Relaxed structures: TaNbCN

A uniaxial stress strained TaNbCN along [0001]. Positive strain is tensile. The atoms and the rest of the lattice relaxed, so that the only stress is the imposed one.

TaNbCN (P-6), -2% uniaxial strain along [0001], relaxed in PBE (VASP):
{"group": "P-6", "cell": {"a": 5.304, "c": 5.807}, "sites": [["C", "3k", 0.0654, 0.7319, 0.5], ["N", "3j", 0.0508, 0.7203, 0], ["Nb", "1f", "2/3", "1/3", 0.5], ["Nb", "2h", "1/3", "2/3", 0.2538], ["Ta", "1e", "2/3", "1/3", 0], ["Ta", "2g", 0, 0, 0.2531]]}

TaNbCN (P-6), -1% uniaxial strain along [0001], relaxed in PBE (VASP):
{"group": "P-6", "cell": {"a": 5.292, "c": 5.866}, "sites": [["C", "3k", 0.3997, 0.3996, 0.5], ["N", "3j", 0.0028, 0.6153, 0], ["Nb", "1b", 0, 0, 0.5], ["Nb", "2i", "2/3", "1/3", 0.254], ["Ta", "1a", 0, 0, 0], ["Ta", "2h", "1/3", "2/3", 0.2532]]}

TaNbCN (P-6), +1% uniaxial strain along [0001], relaxed in PBE (VASP):
{"group": "P-6", "cell": {"a": 5.268, "c": 5.985}, "sites": [["C", "3k", 0.0001, 0.5988, 0.5], ["N", "3j", 0.0028, 0.6143, 0], ["Nb", "1b", 0, 0, 0.5], ["Nb", "2i", "2/3", "1/3", 0.2546], ["Ta", "1a", 0, 0, 0], ["Ta", "2h", "1/3", "2/3", 0.2537]]}

TaNbCN (P-6), +2% uniaxial strain along [0001], relaxed in PBE (VASP):
{"group": "P-6", "cell": {"a": 5.257, "c": 6.044}, "sites": [["C", "3k", 0.0002, 0.5983, 0.5], ["N", "3j", 0.0028, 0.614, 0], ["Nb", "1b", 0, 0, 0.5], ["Nb", "2i", "2/3", "1/3", 0.2549], ["Ta", "1a", 0, 0, 0], ["Ta", "2h", "1/3", "2/3", 0.2539]]}

TaNbCN (P-6), +2% uniaxial strain along [0001], other dimensions held, relaxed in PBE (VASP):
{"group": "P-6", "cell": {"a": 5.279, "c": 6.044}, "sites": [["C", "3k", 0.0002, 0.5989, 0.5], ["N", "3j", 0.003, 0.6149, 0], ["Nb", "1b", 0, 0, 0.5], ["Nb", "2i", "2/3", "1/3", 0.2551], ["Ta", "1a", 0, 0, 0], ["Ta", "2h", "1/3", "2/3", 0.254]]}
